Crystal record: WNbGeSi3 (P4/mmm)

WNbGeSi3 was modelled from WMoGeSi3 (P4/mmm; itself made from WMoSi4 by substitution) by replacing Mo by Nb.

The geometry is from r2SCAN (our DFT code, 500 eV cutoff) under symmetry constraints. Values from the hybrid HSE06 (our DFT code) follow a separate relaxation.

Computing times, on virtual CPUs of a shared AMD EPYC server
Method | k-points | One run
r2SCAN (our DFT code) | 10×10×2 | 64 s on 1 CPU
MS2 (VASP) | 10×10×2 | not given
MS-B86bl (VASP) | 10×10×2 | not given
HSE06 (our DFT code) | 10×10×2 | 2 min on 6 CPUs
PBEsol+DMFT (w2dynamics) | 10×10×2 | not given
One run is the wall time to compute the 12-atom cell from scratch, at fixed geometry with those k-points, plus any analysis of its bands, orbitals and charges, which differs between methods. DMFT's k-points and times are for primitive cells, which can have fewer atoms, and one run covers its bands and all the iterations of its loop.

The resistivity is only the part that phonons cause in a perfect, ordered crystal, by the Boltzmann equation with harmonic phonons and no thermal expansion. In tests, half of 74 compounds measured 1.1 to 2 times r2SCAN's value, or 1.2 to 2.1 times PBEsol's, in part from their defects. A quarter measured more, carbides often several times as much, and a few about a third less than was computed. Spin-orbit coupling is left out, and can matter with W: in tests with Ta, W, Re, Ir and Pt, leaving it out put the resistivity 4 to 36% low. The mean over directions is the inverse of the mean conductivity, and is near a polycrystal's value. HSE06 tends to make a metal's bands too wide and its moments too large, so a GGA is often nearer to measurement.

The crystal is tetragonal (P4/mmm). Its primitive cell in fractional coordinates:
a, b, c = 3.261, 3.261, 16.221 Å; α, β, γ = 90°, 90°, 90°
Si 0.5 0.5 0.8385
Si 0 0 0.0801
Si 0 0 0.9199
Si 0.5 0.5 0.1615
Si 0 0 0.5794
Si 0 0 0.4206
Ge 0.5 0.5 0.3338
Ge 0.5 0.5 0.6662
Nb 0 0 0.7535
Nb 0 0 0.2465
W 0.5 0.5 0
W 0.5 0.5 0.5

At 0 K, r2SCAN finds no imaginary vibration in a supercell of 384 atoms.

Formation energy (eV/atom): r2SCAN gives −0.291, HSE06 gives −0.360
Volume per atom (Å³): r2SCAN gives 14.38, HSE06 gives 14.28
Resistivity from phonons at 300 K (mean over directions), in μΩ cm: r2SCAN gives 17.6

It has no band gap in r2SCAN, and the states at the Fermi level are mainly Nb d and W d. It has none in HSE06 either. Dynamical mean-field theory (PBEsol+DMFT in w2dynamics; U = 3 eV and J = 0.48 eV on Nb d) describes the paramagnet at 600 K. Such results depend on U and J. The paramagnet is a Fermi liquid. It has a mass enhancement of 1.0 and no large unscreened d moment.